Relaxed structures: W7Mo

The amount of Zr in W7Mo was varied, by putting it in place of one W atom (site 2 of 3) in cells of 32, 16 and 8 atoms. In each cell the atoms and the lattice relaxed.

W7Mo (P-4m2), relaxed in revPBE (GPAW):
{"group": "P-4m2", "cell": {"a": 5.096, "c": 5.072}, "sites": [["Mo", "1b", 0.5, 0.5, 0], ["W", "1c", 0.5, 0.5, 0.5], ["W", "2g", 0, 0.5, 0.2494], ["W", "4j", 0, 0.2499, 0.7491]]}

W7Mo (P-4m2), relaxed in LAK (VASP):
{"group": "P-4m2", "cell": {"a": 5.082, "c": 5.07}, "sites": [["Mo", "1b", 0.5, 0.5, 0], ["W", "1c", 0.5, 0.5, 0.5], ["W", "2g", 0, 0.5, 0.2502], ["W", "4j", 0, 0.2497, 0.7492]]}

Zr substituting for W (site 2 of 3) in W7Mo (P-4m2), 3.57% Zr, relaxed in PBEsol (VASP):
{"group": "I-4m2", "cell": {"a": 10.113, "c": 10.046}, "sites": [["Mo", "2a", 0, 0, 0], ["Mo", "2b", 0, 0, 0.5], ["Mo", "4f", 0, 0.5, 0.0033], ["W", "2c", 0, 0.5, 0.25], ["W", "4e", 0, 0, 0.2491], ["W", "8i", 0, 0.2459, 0.6229], ["W", "8i", 0, 0.2497, 0.1241], ["W", "16j", 0.125, 0.2505, 0.3742], ["W", "16j", 0.1253, 0.2483, 0.874], ["Zr", "2d", 0, 0.5, 0.75]]}

Zr substituting for W (site 2 of 3) in W7Mo (P-4m2), 3.57% Zr, relaxed in LAK (VASP):
{"group": "I-4m2", "cell": {"a": 10.2, "c": 10.173}, "sites": [["Mo", "2a", 0, 0, 0], ["Mo", "2b", 0, 0, 0.5], ["Mo", "4f", 0, 0.5, 0.0052], ["W", "2c", 0, 0.5, 0.25], ["W", "4e", 0, 0, 0.2489], ["W", "8i", 0, 0.2454, 0.6228], ["W", "8i", 0, 0.2496, 0.1247], ["W", "16j", 0.1251, 0.2499, 0.374], ["W", "16j", 0.1254, 0.2482, 0.874], ["Zr", "2d", 0, 0.5, 0.75]]}

Zr substituting for W (site 2 of 3) in W7Mo (P-4m2), 7.14% Zr, relaxed in PBEsol (VASP):
{"group": "I-42m", "cell": {"a": 7.172, "c": 10.07}, "sites": [["Mo", "4e", 0, 0, 0.2461], ["W", "2a", 0, 0, 0], ["W", "8i", 0.2465, 0.2465, 0.872], ["W", "16j", 0.1236, 0.3742, 0.1234], ["Zr", "2b", 0, 0, 0.5]]}

Zr substituting for W (site 2 of 3) in W7Mo (P-4m2), 7.14% Zr, relaxed in LAK (VASP):
{"group": "I-42m", "cell": {"a": 7.237, "c": 10.201}, "sites": [["Mo", "4e", 0, 0, 0.2441], ["W", "2a", 0, 0, 0], ["W", "8i", 0.246, 0.246, 0.8722], ["W", "16j", 0.1235, 0.3743, 0.1233], ["Zr", "2b", 0, 0, 0.5]]}

Zr substituting for W (site 2 of 3) in W7Mo (P-4m2), 14.3% Zr, relaxed in PBEsol (VASP):
{"group": "P-4m2", "cell": {"a": 5.108, "c": 5.039}, "sites": [["Mo", "1b", 0.5, 0.5, 0], ["W", "2g", 0, 0.5, 0.7598], ["W", "4j", 0, 0.249, 0.2553], ["Zr", "1c", 0.5, 0.5, 0.5]]}

Zr substituting for W (site 2 of 3) in W7Mo (P-4m2), 14.3% Zr, relaxed in revPBE (GPAW):
{"group": "P-4m2", "cell": {"a": 5.166, "c": 5.104}, "sites": [["Mo", "1b", 0.5, 0.5, 0], ["W", "2g", 0, 0.5, 0.76], ["W", "4j", 0, 0.249, 0.2553], ["Zr", "1c", 0.5, 0.5, 0.5]]}

Zr substituting for W (site 2 of 3) in W7Mo (P-4m2), 14.3% Zr, relaxed in LAK (VASP):
{"group": "P-4m2", "cell": {"a": 5.157, "c": 5.12}, "sites": [["Mo", "1b", 0.5, 0.5, 0], ["W", "2g", 0, 0.5, 0.7603], ["W", "4j", 0, 0.2489, 0.2555], ["Zr", "1c", 0.5, 0.5, 0.5]]}
